Relaxed structures: CuAlSe2

In CuAlSe2, one Cu atom in 8 was replaced by Zn or Cd. All runs used one cell of 32 atoms, in which the atoms and the lattice relaxed.

CuAlSe2 (P42/m), relaxed in HSE06:
{"group": "P4_2/m", "cell": {"a": 6.103, "c": 6.18}, "sites": [["Al", "2e", 0, 0, 0.25], ["Cu", "2c", 0, 0.5, 0], ["Se", "4j", 0.2016, 0.2279, 0.5]]}

Zn substituting for Cu in CuAlSe2 (P42/m), 1 in 8, spin-polarized, relaxed in HSE06 (doubtful: the cell's symmetry or starting geometry may have kept it from a lower structure):
{"group": "C2/m", "cell": {"a": 17.137, "b": 12.326, "c": 12.241, "beta": 133.25}, "sites": [["Al", "8j", 0.2364, 0.1246, 0.2312], ["Al", "8j", 0.2479, 0.3751, 0.2469], ["Cu", "2a", 0, 0, 0], ["Cu", "2b", 0, 0.5, 0], ["Cu", "2c", 0, 0, 0.5], ["Cu", "4e", 0.25, 0.25, 0], ["Cu", "4f", 0.25, 0.25, 0.5], ["Se", "4i", 0.1397, 0, 0.2546], ["Se", "4i", 0.1442, 0.5, 0.2567], ["Se", "4i", 0.1446, 0, 0.755], ["Se", "4i", 0.1693, 0.5, 0.7941], ["Se", "8j", 0.133, 0.2563, 0.032], ["Se", "8j", 0.1455, 0.2568, 0.5532], ["Zn", "2d", 0, 0.5, 0.5]]}

Zn substituting for Cu in CuAlSe2 (P42/m), 1 in 8, spin-polarized, relaxed in PBEsol (doubtful: the cell's symmetry or starting geometry may have kept it from a lower structure):
{"group": "C2/m", "cell": {"a": 16.053, "b": 12.192, "c": 11.312, "beta": 133.35}, "sites": [["Al", "8j", 0.2326, 0.1249, 0.2293], ["Al", "8j", 0.2488, 0.375, 0.2487], ["Cu", "2a", 0, 0, 0], ["Cu", "2b", 0, 0.5, 0], ["Cu", "2c", 0, 0, 0.5], ["Cu", "4e", 0.25, 0.25, 0], ["Cu", "4f", 0.25, 0.25, 0.5], ["Se", "4i", 0.1386, 0, 0.2742], ["Se", "4i", 0.1449, 0.5, 0.2761], ["Se", "4i", 0.145, 0, 0.7733], ["Se", "4i", 0.171, 0.5, 0.8084], ["Se", "8j", 0.1155, 0.2575, 0.0125], ["Se", "8j", 0.1279, 0.2587, 0.5352], ["Zn", "2d", 0, 0.5, 0.5]]}

Zn substituting for Cu in CuAlSe2 (P42/m), 1 in 8, spin-polarized, relaxed in r2SCAN (doubtful: the cell's symmetry or starting geometry may have kept it from a lower structure):
{"group": "C2/m", "cell": {"a": 16.515, "b": 12.272, "c": 11.7, "beta": 133.21}, "sites": [["Al", "8j", 0.2347, 0.1248, 0.2304], ["Al", "8j", 0.248, 0.3751, 0.2471], ["Cu", "2a", 0, 0, 0], ["Cu", "2b", 0, 0.5, 0], ["Cu", "2c", 0, 0, 0.5], ["Cu", "4e", 0.25, 0.25, 0], ["Cu", "4f", 0.25, 0.25, 0.5], ["Se", "4i", 0.1391, 0, 0.2649], ["Se", "4i", 0.1444, 0.5, 0.2669], ["Se", "4i", 0.1445, 0, 0.7645], ["Se", "4i", 0.1711, 0.5, 0.8035], ["Se", "8j", 0.1234, 0.2567, 0.0213], ["Se", "8j", 0.1362, 0.2572, 0.5438], ["Zn", "2d", 0, 0.5, 0.5]]}

Cd substituting for Cu in CuAlSe2 (P42/m), 1 in 8, spin-polarized, relaxed in HSE06:
32
Lattice="6.0854 6.2074 6.1793 -6.1566 6.2723 -6.174 -6.0987 -6.2019 6.1861" pbc="T T T"
Al -6.182 6.151 -4.617
Cu -3.207 6.12 -3.056
Se -5.046 4.747 -3.009
Se -10.737 0.939 0.022
Se -4.915 1.396 0.02
Cu -6.3 3.229 0.015
Se -1.354 4.934 0.012
Se -4.792 7.481 0.02
Cu -0.224 9.419 0.017
Al -0.133 6.313 1.546
Al -6.209 0.059 1.557
Se -1.147 1.425 3.039
Se -5.055 4.748 3.047
Se -4.888 -1.216 3.134
Cu -3.041 0.138 3.095
Se -7.536 1.374 3.086
Se 1.198 4.984 3.088
Cu -3.217 6.121 3.09
Cu 3.043 6.338 3.117
Se -1.447 7.577 3.126
Al -0.04 -0.001 4.642
Al -6.224 0.114 4.67
Al -6.192 6.156 4.65
Al -0.121 6.266 4.661
Cd -4.94 -2.631 6.212
Se -1.488 -1.175 6.186
Se -4.899 1.429 6.205
Cu 0.037 3.084 6.195
Se -1.374 4.892 6.198
Se 4.567 4.981 6.186
Al -0.046 -0.004 7.737
Se -1.16 1.423 9.336

Cd substituting for Cu in CuAlSe2 (P42/m), 1 in 8, spin-polarized, relaxed in PBEsol:
32
Lattice="5.6394 5.7708 6.1262 -5.7162 5.8363 -6.1158 -5.6418 -5.7602 6.1181" pbc="T T T"
Al -5.795 5.686 -4.569
Cu -3.051 5.651 -3.052
Se -4.751 4.161 -2.988
Al -5.709 5.84 -1.519
Se -9.799 0.798 0.011
Se -4.374 1.357 0.013
Cu -5.839 3.084 0.013
Se -1.443 4.55 0.017
Se -4.146 6.895 0.014
Cu -0.256 8.871 0.02
Al -5.743 0.05 1.533
Al -5.707 5.84 1.549
Al -0.146 5.895 1.531
Se -7.054 1.447 3.021
Se -0.984 1.558 3.021
Se -4.75 4.164 3.023
Se 1.163 4.473 3.032
Se -4.478 -1.29 3.126
Cu -2.752 0.159 3.082
Cu -3.05 5.655 3.089
Se -1.412 7.211 3.127
Al -5.789 0.136 4.622
Al -5.796 5.693 4.6
Al -0.102 5.818 4.621
Cd -4.518 -2.404 6.138
Se -1.592 -1.022 6.131
Se -4.392 1.428 6.136
Cu 0.142 2.811 6.135
Se -1.406 4.454 6.14
Se 3.919 4.685 6.136
Cu -2.753 0.162 9.185
Se -0.984 1.56 9.236

Cd substituting for Cu in CuAlSe2 (P42/m), 1 in 8, spin-polarized, relaxed in r2SCAN:
32
Lattice="5.8335 5.9615 6.1586 -5.8996 6.0232 -6.1548 -5.8409 -5.9577 6.1617" pbc="T T T"
Al -5.963 5.877 -4.6
Cu -3.099 5.852 -3.066
Se -4.862 4.419 -3.003
Se -10.208 0.823 0.017
Se -4.6 1.366 0.016
Cu -6.035 3.131 0.014
Se -1.401 4.715 0.012
Se -4.412 7.163 0.016
Cu -0.263 9.075 0.013
Al -5.942 0.056 1.545
Al -0.145 6.073 1.537
Se -1.064 1.494 3.034
Se -4.867 4.422 3.036
Se -4.662 -1.262 3.127
Cu -2.893 0.154 3.099
Se -7.256 1.417 3.057
Se 1.172 4.697 3.064
Cu -3.104 5.854 3.096
Se -1.42 7.377 3.13
Al -0.001 0.011 4.625
Al -5.97 5.881 4.629
Al -0.107 6.018 4.644
Al -5.981 0.115 4.651
Cd -4.668 -2.526 6.182
Se -1.523 -1.082 6.168
Se -4.613 1.413 6.177
Cu 0.11 2.944 6.171
Se -1.386 4.649 6.173
Se 4.195 4.799 6.168
Al -0.005 0.011 7.713
Cu -2.9 0.156 9.247
Se -1.071 1.495 9.302
